Relaxed structures: V3CoNi2

Films of V3CoNi2 with (110) faces were cut to different thicknesses. Each has the bulk's composition, and bare surfaces. The in-plane lattice was held at the bulk's, and all atoms relaxed.

V3CoNi2 (P4/mmm), relaxed in PBEsol:
{"group": "P4/mmm", "cell": {"a": 2.508, "c": 10.85}, "sites": [["Co", "1d", 0.5, 0.5, 0.5], ["Ni", "2h", 0.5, 0.5, 0.1681], ["V", "1a", 0, 0, 0], ["V", "2g", 0, 0, 0.3394]]}

V3CoNi2 (P4/mmm), relaxed in r2SCAN+rVV10:
{"group": "P4/mmm", "cell": {"a": 2.51, "c": 10.88}, "sites": [["Co", "1d", 0.5, 0.5, 0.5], ["Ni", "2h", 0.5, 0.5, 0.1681], ["V", "1a", 0, 0, 0], ["V", "2g", 0, 0, 0.3396]]}

The (110) surface of V3CoNi2 (P4/mmm), 3.5 Å film, relaxed in r2SCAN:
12
Lattice="10.9087 0 0 0 3.5605 0 0 0 14.7732" pbc="T T F"
V 3.788 1.78 6.513
V 7.12 1.78 6.513
Co 5.454 0 6.6
V 0 1.78 6.568
Ni 1.884 0 6.653
Ni 9.025 0 6.653
Ni 1.884 1.78 8.12
Ni 9.025 1.78 8.12
V 0 0 8.205
Co 5.454 1.78 8.173
V 3.788 0 8.261
V 7.12 0 8.261

The (110) surface of V3CoNi2 (P4/mmm), 3.5 Å film, relaxed in PBEsol:
12
Lattice="10.8499 0 0 0 3.5464 0 0 0 14.7732" pbc="T T F"
V 3.752 1.773 6.525
V 7.098 1.773 6.525
Ni 1.867 0 6.65
Co 5.425 0 6.602
Ni 8.983 0 6.65
V 0 1.773 6.57
Ni 1.867 1.773 8.124
Ni 8.983 1.773 8.124
V 0 0 8.203
V 3.752 0 8.248
V 7.098 0 8.248
Co 5.425 1.773 8.171

The (110) surface of V3CoNi2 (P4/mmm), 3.5 Å film, relaxed in r2SCAN+rVV10:
12
Lattice="10.8799 0 0 0 3.5502 0 0 0 14.7732" pbc="T T F"
V 3.776 1.775 6.508
V 7.104 1.775 6.508
Co 5.44 0 6.6
V 0 1.775 6.566
Ni 1.881 0 6.651
Ni 8.999 0 6.651
Ni 1.881 1.775 8.122
Ni 8.999 1.775 8.122
V 0 0 8.208
Co 5.44 1.775 8.174
V 3.776 0 8.265
V 7.104 0 8.265

The (110) surface of V3CoNi2 (P4/mmm), 5.3 Å film, relaxed in r2SCAN:
18
Lattice="10.9087 0 0 0 3.5605 0 0 0 16.5464" pbc="T T F"
V 3.853 1.78 6.468
V 7.056 1.78 6.468
Ni 1.84 0 6.597
Co 5.454 0 6.592
Ni 9.068 0 6.597
V 0 1.78 6.597
V 0 0 8.273
V 3.641 0 8.273
V 7.267 0 8.273
Ni 1.859 1.78 8.273
Co 5.454 1.78 8.273
Ni 9.05 1.78 8.273
Ni 1.84 0 9.949
Ni 9.068 0 9.949
V 0 1.78 9.949
Co 5.454 0 9.954
V 3.853 1.78 10.079
V 7.056 1.78 10.079

The (110) surface of V3CoNi2 (P4/mmm), 5.3 Å film, relaxed in PBEsol:
18
Lattice="10.8499 0 0 0 3.5464 0 0 0 16.5464" pbc="T T F"
V 3.808 1.773 6.493
V 7.042 1.773 6.493
Ni 1.839 0 6.599
Co 5.425 0 6.592
Ni 9.011 0 6.599
V 0 1.773 6.615
V 0 0 8.273
V 3.631 0 8.273
V 7.219 0 8.273
Ni 1.855 1.773 8.273
Co 5.425 1.773 8.273
Ni 8.995 1.773 8.273
Ni 1.839 0 9.947
Ni 9.011 0 9.947
V 0 1.773 9.931
Co 5.425 0 9.954
V 3.808 1.773 10.053
V 7.042 1.773 10.053

The (110) surface of V3CoNi2 (P4/mmm), 5.3 Å film, relaxed in r2SCAN+rVV10:
18
Lattice="10.8799 0 0 0 3.5502 0 0 0 16.5464" pbc="T T F"
V 3.84 1.775 6.457
V 7.04 1.775 6.457
Ni 1.84 0 6.598
Co 5.44 0 6.593
Ni 9.04 0 6.598
V 0 1.775 6.595
V 0 0 8.273
V 3.634 0 8.273
V 7.246 0 8.273
Ni 1.854 1.775 8.273
Co 5.44 1.775 8.273
Ni 9.025 1.775 8.273
Ni 1.84 0 9.948
Ni 9.04 0 9.948
Co 5.44 0 9.954
V 0 1.775 9.952
V 3.84 1.775 10.089
V 7.04 1.775 10.089

The (110) surface of V3CoNi2 (P4/mmm), 7.1 Å film, relaxed in r2SCAN:
24
Lattice="10.9087 0 0 0 3.5605 0 0 0 18.3196" pbc="T T F"
V 3.914 1.78 6.464
V 6.995 1.78 6.464
Ni 1.822 0 6.609
Co 5.454 0 6.564
Ni 9.086 0 6.609
V 0 1.78 6.59
V 3.64 0 8.245
V 7.269 0 8.245
Ni 1.844 1.78 8.249
Ni 9.065 1.78 8.249
V 0 0 8.28
Co 5.454 1.78 8.284
Co 5.454 0 10.036
V 0 1.78 10.04
Ni 1.844 0 10.071
Ni 9.065 0 10.071
V 3.64 1.78 10.074
V 7.269 1.78 10.074
V 0 0 11.73
Ni 1.822 1.78 11.71
Ni 9.086 1.78 11.71
Co 5.454 1.78 11.756
V 3.914 0 11.855
V 6.995 0 11.855

The (110) surface of V3CoNi2 (P4/mmm), 7.1 Å film, relaxed in PBEsol:
24
Lattice="10.8499 0 0 0 3.5464 0 0 0 18.3196" pbc="T T F"
V 3.869 1.773 6.492
V 6.981 1.773 6.492
Ni 1.814 0 6.612
Co 5.425 0 6.583
Ni 9.036 0 6.612
V 0 1.773 6.579
V 0 0 8.278
V 3.615 0 8.259
V 7.235 0 8.259
Ni 1.829 1.773 8.25
Co 5.425 1.773 8.295
Ni 9.021 1.773 8.25
Co 5.425 0 10.024
V 0 1.773 10.042
Ni 1.829 0 10.069
Ni 9.021 0 10.069
V 3.615 1.773 10.061
V 7.235 1.773 10.061
V 0 0 11.741
Ni 1.814 1.773 11.708
Co 5.425 1.773 11.736
Ni 9.036 1.773 11.708
V 3.869 0 11.827
V 6.981 0 11.827

The (110) surface of V3CoNi2 (P4/mmm), 7.1 Å film, relaxed in r2SCAN+rVV10:
24
Lattice="10.8799 0 0 0 3.5502 0 0 0 18.3196" pbc="T T F"
V 3.897 1.775 6.459
V 6.983 1.775 6.459
Ni 1.824 0 6.611
Co 5.44 0 6.566
Ni 9.056 0 6.611
V 0 1.775 6.583
V 3.632 0 8.248
V 7.248 0 8.248
V 0 0 8.279
Ni 1.838 1.775 8.253
Co 5.44 1.775 8.286
Ni 9.042 1.775 8.253
Co 5.44 0 10.034
V 0 1.775 10.041
Ni 1.838 0 10.067
Ni 9.042 0 10.067
V 3.632 1.775 10.072
V 7.248 1.775 10.072
V 0 0 11.736
Ni 1.824 1.775 11.709
Ni 9.056 1.775 11.709
Co 5.44 1.775 11.754
V 3.897 0 11.86
V 6.983 0 11.86
